Relaxed structures: TaSn2S3Se3

In TaSn2S3Se3, a fraction x of the Se atoms was replaced by Te. Every composition used one cell of 9 atoms with 3 of these sites, and the atoms and the lattice relaxed.

TaSn2S3Se3 (Cm), relaxed in r2SCAN+D3(BJ) (VASP):
{"group": "Cm", "cell": {"a": 13.683, "b": 3.618, "c": 8.977, "beta": 103.73}, "sites": [["S", "2a", 0.3084, 0.5, 0.8475], ["S", "2a", 0.3575, 0.5, 0.4892], ["S", "2a", 0.4731, 0, 0.1942], ["Se", "2a", 0.0223, 0.5, 0.7924], ["Se", "2a", 0.1414, 0, 0.542], ["Se", "2a", 0.2005, 0, 0.1319], ["Sn", "2a", 0.1665, 0.5, 0.3299], ["Sn", "2a", 0.4978, 0.5, 0.006], ["Ta", "2a", 0.3326, 0, 0.667]]}

TaSn2S3Se3 (Cm), relaxed in rev-vdW-DF2 (VASP):
{"group": "Cm", "cell": {"a": 13.571, "b": 3.63, "c": 8.953, "beta": 102.32}, "sites": [["S", "2a", 0.3062, 0.5, 0.8461], ["S", "2a", 0.3606, 0.5, 0.4878], ["S", "2a", 0.4698, 0, 0.1991], ["Se", "2a", 0.024, 0.5, 0.7885], ["Se", "2a", 0.1409, 0, 0.5487], ["Se", "2a", 0.2024, 0, 0.1277], ["Sn", "2a", 0.1658, 0.5, 0.3297], ["Sn", "2a", 0.4966, 0.5, 0.0072], ["Ta", "2a", 0.3338, 0, 0.6653]]}

TaSn2S3TeSe2 (Cm), relaxed in rev-vdW-DF2 (VASP):
{"group": "Cm", "cell": {"a": 13.926, "b": 3.622, "c": 9.205, "beta": 103.49}, "sites": [["S", "2a", 0.3095, 0.5, 0.8412], ["S", "2a", 0.3578, 0.5, 0.4914], ["S", "2a", 0.4691, 0, 0.1935], ["Se", "2a", 0.02, 0.5, 0.7876], ["Se", "2a", 0.1421, 0, 0.5568], ["Sn", "2a", 0.1583, 0.5, 0.3425], ["Sn", "2a", 0.4955, 0.5, 0.0034], ["Ta", "2a", 0.3355, 0, 0.663], ["Te", "2a", 0.2122, 0, 0.1208]]}

TaSn2S3Te3 (Cm), relaxed in rev-vdW-DF2 (VASP):
{"group": "Cm", "cell": {"a": 14.183, "b": 3.604, "c": 9.889, "beta": 104.27}, "sites": [["S", "2a", 0.3123, 0.5, 0.8343], ["S", "2a", 0.3521, 0.5, 0.509], ["S", "2a", 0.4718, 0, 0.1879], ["Sn", "2a", 0.0003, 0, 0.0162], ["Sn", "2a", 0.1638, 0.5, 0.3289], ["Ta", "2a", 0.3265, 0, 0.6667], ["Te", "2a", 0.0306, 0.5, 0.7828], ["Te", "2a", 0.1243, 0, 0.553], ["Te", "2a", 0.2183, 0, 0.1213]]}
